Hexagonal LaCdIn from first principles

LaCdIn was modelled from LaZnIn (P63mc) by replacing Zn by Cd.

Method
VASP relaxed the cell in r2SCAN, with PBE PAW potentials (Cd, In_d, La), a 520 eV cutoff, Gaussian smearing of 0.1 eV. A copy was also relaxed with PBEsol (Quantum ESPRESSO) and the machine-learned potential PET-MAD-S 1.6.

Computing times, on virtual CPUs of a shared AMD EPYC server
Method | k-points | One run
r2SCAN (VASP) | 10×10×5 | not given
PBEsol (Quantum ESPRESSO) | 10×10×5 | 2.8 min on 8 CPUs
LAK (VASP) | 10×10×5 | not given
HSE06 (VASP) | 10×10×6 | not given
PET-MAD-S 1.6 | n/a | under 1 s on 1 CPU
One run is the wall time to compute the 6-atom cell from scratch, at fixed geometry with those k-points, plus any analysis of its bands, orbitals and charges, which differs between methods. HSE06 (VASP) takes its exact exchange from every second k-point along each axis.

The density of states is a broadened average over interpolated bands, and can be 20% or more from the value at the Fermi level itself.

Properties
Property | r2SCAN | PBEsol | PET-MAD-S 1.6
Formation energy (eV/atom) | −0.634 | −0.530 | −0.597
Volume per atom (Å³) | 28.13 | 26.79 | 27.54
Bulk modulus (GPa) | n/a | n/a | 60
Density of states at E_F (states/eV per atom) | 0.13 | 0.19 | n/a

It has no band gap in r2SCAN. It has none in HSE06 either. r2SCAN in the program GPAW has no result, as it didn't converge within the allowed steps.

Stability
At 0 K, PET-MAD-S 1.6 finds no imaginary vibration in a supercell of 48 atoms.

Structure
The crystal is hexagonal (P63mc). Its primitive cell in extended XYZ format, in Å:
6
Lattice="4.9635 0 0 -2.4817 4.2985 0 0 0 7.9111" pbc="T T T"
Cd 0 2.866 1.591
Cd 2.482 1.433 5.547
In 0 2.866 6.193
In 2.482 1.433 2.238
La 0 0 7.865
La 0 0 3.91